Relaxed structures: PtPdSi2

Films of PtPdSi2 with (010) faces were cut to different thicknesses. Each has the bulk's composition, and bare surfaces. Indices refer to the conventional cell of the ordered crystal (Pmc21). The in-plane lattice was held at the bulk's, and all atoms relaxed.

The (010) surface of PtPdSi2 (Pmc21), 6.0 Å film, relaxed in r2SCAN (VASP):
8
Lattice="5.5825 0 0 0 3.5432 0 0 0 18.2554" pbc="T T F"
Pt 5.39 1.772 6.795
Si 3.884 0 7.098
Si 1.974 1.772 7.718
Pd 5.5 0 9.01
Pd 2.709 0 9.245
Si 4.765 1.772 10.538
Si 1.093 0 11.157
Pt 2.598 1.772 11.46

The (010) surface of PtPdSi2 (Pmc21), 12.0 Å film, relaxed in r2SCAN (VASP):
16
Lattice="5.5825 0 0 0 3.5432 0 0 0 24.2592" pbc="T T F"
Pt 5.363 1.772 6.713
Si 3.832 0 7.065
Si 1.916 1.772 7.757
Pd 0.01 0 8.885
Pd 2.795 0 9.377
Si 4.574 1.772 10.153
Si 1.039 0 11.091
Pt 2.802 1.772 11.76
Pt 0.01 1.772 12.499
Si 3.831 0 13.169
Si 1.782 1.772 14.106
Pd 0.003 0 14.882
Pd 2.801 0 15.374
Si 4.707 1.772 16.502
Si 1.04 0 17.194
Pt 2.572 1.772 17.546

The (010) surface of PtPdSi2 (Pmc21), 18.0 Å film, relaxed in r2SCAN (VASP):
24
Lattice="5.5825 0 0 0 3.5432 0 0 0 30.2629" pbc="T T F"
Pt 5.359 1.772 6.695
Si 3.825 0 7.051
Si 1.909 1.772 7.738
Pd 0.001 0 8.866
Pd 2.785 0 9.367
Si 4.571 1.772 10.136
Si 1.024 0 11.072
Pt 2.8 1.772 11.743
Pt 0.012 1.772 12.486
Si 3.81 0 13.139
Si 1.81 1.772 14.081
Pd 0.006 0 14.817
Pd 2.797 0 15.446
Si 4.601 1.772 16.182
Si 1.019 0 17.124
Pt 2.803 1.772 17.777
Pt 0.009 1.772 18.52
Si 3.816 0 19.19
Si 1.78 1.772 20.127
Pd 5.576 0 20.896
Pd 2.792 0 21.397
Si 4.701 1.772 22.525
Si 1.034 0 23.212
Pt 2.568 1.772 23.568
